Crystal record: K2CrAgBr6 (Fm-3m)

This crystal was built from K2MoAgBr6 (Fm-3m) by replacing Mo by Cr.

How was it computed?
Structure relaxed by PBEsol in the program VASP. Relaxed separately: the machine-learned potential PET-OMat-S.

Computing times, on virtual CPUs of a shared server
Method | k-points | One run
PBEsol (VASP) | 6×6×6 | 2 min on 4 CPUs
PET-OMat-S | n/a | under 1 s on 1 CPU
One run is the wall time to compute the 10-atom cell from scratch, at fixed geometry with those k-points, plus any analysis of its bands, orbitals and charges, which differs between methods.

A machine-learned potential finds that this structure, once disturbed, distorts and gains at least 22 meV per atom. The formation energy's elemental references include the Br2 molecule. The spins were started parallel, and another order may lie lower.

Where are the atoms?
The crystal is cubic (Fm-3m). Its primitive cell in JSON:
{"lattice_angstrom": [[0.0, 5.2288, 5.2288], [5.2288, 0.0, 5.2288], [5.2288, 5.2288, 0.0]], "species": ["K", "K", "Br", "Br", "Br", "Br", "Br", "Br", "Cr", "Ag"], "fractional": [[0.75, 0.75, 0.75], [0.25, 0.25, 0.25], [0.7615, 0.2385, 0.2385], [0.2385, 0.2385, 0.7615], [0.2385, 0.7615, 0.7615], [0.2385, 0.7615, 0.2385], [0.7615, 0.2385, 0.7615], [0.7615, 0.7615, 0.2385], [0.0, 0.0, 0.0], [0.5, 0.5, 0.5]]}

Cr has 6 Br at 2.49 Å; Ag has 6 Br at 2.73 Å.

What is known of its stability?
At 0 K, PET-OMat-S finds it unstable, with imaginary vibration at the zone centre (down to 40i cm⁻¹).

What does the calculation predict?
Property | PBEsol | PET-OMat-S
Band gap (eV) | 0.54 | n/a
Formation energy (eV/atom) | −1.163 | −1.193
Spin moment per atom (μB) | 0.30 | n/a
Volume per atom (Å³) | 28.59 | 30.64
Bulk modulus (GPa) | n/a | 25

In PBEsol the valence edge is mainly Cr d and Br p; the conduction edge is mainly Cr d.